Crystal record: EuRuIrP2 (P3221)

The starting structure is that of EuIr2P2 (P3221), with the Ir on one of its sites replaced by Ru.

VASP relaxed the atoms and the lattice in PBE+U, with PBE PAW potentials (P, Ru_pv, Eu, Ir), a 520 eV cutoff, Gaussian smearing of 0.1 eV, U = 6 eV on Eu f and 5×5×4 k-points along the computed cell's own vectors. The spins are collinear and spin–orbit coupling is left out, so no moment has an orbital part. An atom's moment is the part within a sphere round it, so the atoms' moments needn't add up to the cell's. In a test, a search of spin orders like the one below ended with antiparallel spins for three in four known antiferromagnets, and with parallel ones for seven in eight ferromagnets.

Computing times, on virtual CPUs of a shared server
Method | k-points | Work | Runs | Total CPU time
PBE+U (VASP) | 5×5×4 | 1 cell of 15 atoms, relaxed | 4 | 17 h
A total includes any relaxation, mostly from another method's geometry, and further runs for band edges, spin states, other properties or references, whose cells and meshes can differ.

The PBE+U formation energy is against the pure elements, each relaxed by the same method, and has no fitted corrections. In a test on known compounds, such values lay typically 0.05 eV per atom from measured enthalpies, and over 0.18 in one case of ten. It doesn't show whether the crystal is stable against other compounds.

The crystal is trigonal, P3221 (No. 154), with a = 6.723 Å, c = 7.049 Å. These and the sites are of the conventional cell, and the computed one has 15 atoms.

Element | Site | Position | Spin moment in PBE+U (μB)
P | 6c | 0.1165, 0.3444, 0.1265 | −0.01
Ru | 3a | 0, 0.5281, 1/3 | 0.00
Eu | 3b | 0.6050, 0, 0.1667 | 6.69
Ir | 3b | 0.1340, 0, 0.1667 | −0.01

Net spin moment of the 15-atom cell: PBE+U gives 21.03 μB
Formation energy: PBE+U gives −0.882 eV/atom
Volume: PBE+U gives 18.39 Å³ per atom

In PBE+U the state given has parallel spins, and no gap or one of under 0.1 eV. Its spins started with sizes of 7 μB on Eu. The crystal was first relaxed from a start with parallel spins, and one other pattern of signs was then tried at that geometry. The first state is the one given. The other had antiparallel spins that don't cancel, with a net moment of 7.01 μB for this cell, and lay within 1 meV per atom of Eu of it, above or below. So small a difference leaves the true order open. The relaxation kept the symmetry of the atoms and their starting spins. Any distortions of under 0.02 Å were then averaged out.